Relaxed structures: Co3NiSi8

One point defect at a time was put into Co3NiSi8: Si vacancy (next to 2 Co and 2 Ni); Ni-on-Co antisite (site 2 of 2); Co interstitial. The perfect cell has 24 atoms. Its lattice was held, and the atoms relaxed.

A neutral Si vacancy (next to 2 Co and 2 Ni) in Co3NiSi8 (Cmmm), 24-atom cell, relaxed in PBEsol (Quantum ESPRESSO):
23
Lattice="7.5146 0 0 0 0 7.5241 3.7573 -5.3248 3.7621" pbc="T T T"
Si 1.9 -1.344 1.894
Si 5.614 -1.344 1.894
Ni 7.515 -0.008 1.897
Si 3.757 -3.969 3.762
Si 7.515 -3.992 3.762
Co 1.9 -2.687 3.762
Co 5.614 -2.687 3.762
Si 3.757 -1.313 3.762
Co 7.515 -5.318 5.648
Si 1.9 -1.344 5.63
Si 5.614 -1.344 5.63
Ni 7.515 -0.008 5.628
Si 5.662 -3.986 5.66
Si 9.367 -3.986 5.66
Si 3.757 -3.962 7.524
Si 7.515 -3.987 7.524
Co 1.877 -2.649 7.524
Co 5.637 -2.649 7.524
Si 7.515 -1.355 7.524
Si 3.757 -1.313 7.524
Co 7.515 -5.318 9.4
Si 5.662 -3.986 9.388
Si 9.367 -3.986 9.388

A neutral Ni-on-Co antisite (site 2 of 2) in Co3NiSi8 (Cmmm), 24-atom cell, relaxed in PBEsol (Quantum ESPRESSO):
{"group": "Immm", "cell": {"a": 7.515, "b": 7.524, "c": 10.65}, "sites": [["Co", "2b", 0, 0.5, 0.5], ["Co", "8k", 0.25, 0.25, 0.25], ["Ni", "2a", 0, 0, 0], ["Ni", "2c", 0, 0, 0.5], ["Ni", "2d", 0, 0.5, 0], ["Si", "8l", 0, 0.2491, 0.1274], ["Si", "8l", 0, 0.2529, 0.3744], ["Si", "8m", 0.2471, 0.5, 0.3742], ["Si", "8m", 0.2491, 0, 0.3724]]}

A neutral Co interstitial in Co3NiSi8 (Cmmm), 24-atom cell, relaxed in PBEsol (Quantum ESPRESSO):
{"group": "Imm2", "cell": {"a": 7.524, "b": 10.65, "c": 7.515}, "sites": [["Co", "2a", 0, 0, 0.2448], ["Co", "4c", 0.2459, 0, 0.4962], ["Co", "4d", 0, 0.2473, 0.2503], ["Co", "4d", 0, 0.2501, 0.7505], ["Ni", "4c", 0.2492, 0, 0.0009], ["Si", "4d", 0, 0.1292, 0.5095], ["Si", "4d", 0, 0.1329, 0.9918], ["Si", "4d", 0, 0.3723, 0.5006], ["Si", "4d", 0, 0.3763, 0.0006], ["Si", "8e", 0.2413, 0.3689, 0.7542], ["Si", "8e", 0.25, 0.1259, 0.7465]]}
